Crystal record: GaAl3AsP2Sb (Cm)

This crystal was built from GaAl3P3Sb (R3m; itself made from AlP by substitution) by replacing 33.3% of the P by As in an ordered pattern.

HSE06: hybrid DFT (our DFT code), gave the structure
r2SCAN: meta-GGA DFT (our DFT code), relaxed for itself
PET-OMat-S: machine-learned potential, relaxed for itself

Computing times, on virtual CPUs of a shared AMD EPYC server
Method | k-points | One run
HSE06 (our DFT code) | 5×5×5 | 93 s on 2 CPUs
r2SCAN (our DFT code) | 5×5×5 | 58 s on 1 CPU
r2SCAN+D3(BJ) (our DFT code) | 5×5×5 | 2.1 min on 2 CPUs
DD-RSH-CAM (VASP) | 3×3×3 | not given
PET-OMat-S | n/a | under 1 s on 1 CPU
One run is the wall time to compute the 8-atom cell from scratch, at fixed geometry with those k-points, plus any analysis of its bands, orbitals and charges, which differs between methods. One run of DD-RSH-CAM (VASP) leaves out the run for its permittivity.

Spin-orbit coupling is left out of the properties listed below, though the crystal holds Sb. The formation energy's elemental references include orthorhombic P. The hardness isn't simulated, but is estimated as 0.151 times the shear modulus, by Teter's empirical rule. In tests on known covalent crystals, that was typically within 20% of the measured hardness, and at times 50% off. It leaves out the hardening of real samples by alloying, dopants and other defects.

Monoclinic, Cm (No. 8), with a = 8.049 Å, b = 8.054 Å, c = 5.702 Å, β = 90.1°
Al 2a (0.991, 0, 0.520), 4b (0.251, 0.259, 0.982)
As 2a (0.751, 0, 0.251)
P 4b (0.000, 0.250, 0.751)
Ga 2a (0.507, 0, 0.515)
Sb 2a (0.248, 0, 0.249)

Property | Method and value
Band gap (eV) | HSE06 gives 1.20, r2SCAN gives 0.90
Formation energy (eV/atom) | HSE06 gives −0.501, r2SCAN gives −0.501, PET-OMat-S gives −0.385
Volume per atom (Å³) | HSE06 gives 23.10, r2SCAN gives 23.10, PET-OMat-S gives 23.68
Bulk modulus (GPa) | PET-OMat-S gives 66
Vickers hardness estimate (GPa) | PET-OMat-S gives 5.7

In HSE06 the gap is direct. PBEsol in our DFT code disagrees on the band gap, giving 0.47 eV. All-electron PBEsol in the program FLEUR disagrees on the band gap, giving 0.50 eV.

At 0 K, HSE06 finds no imaginary vibration at the zone centre.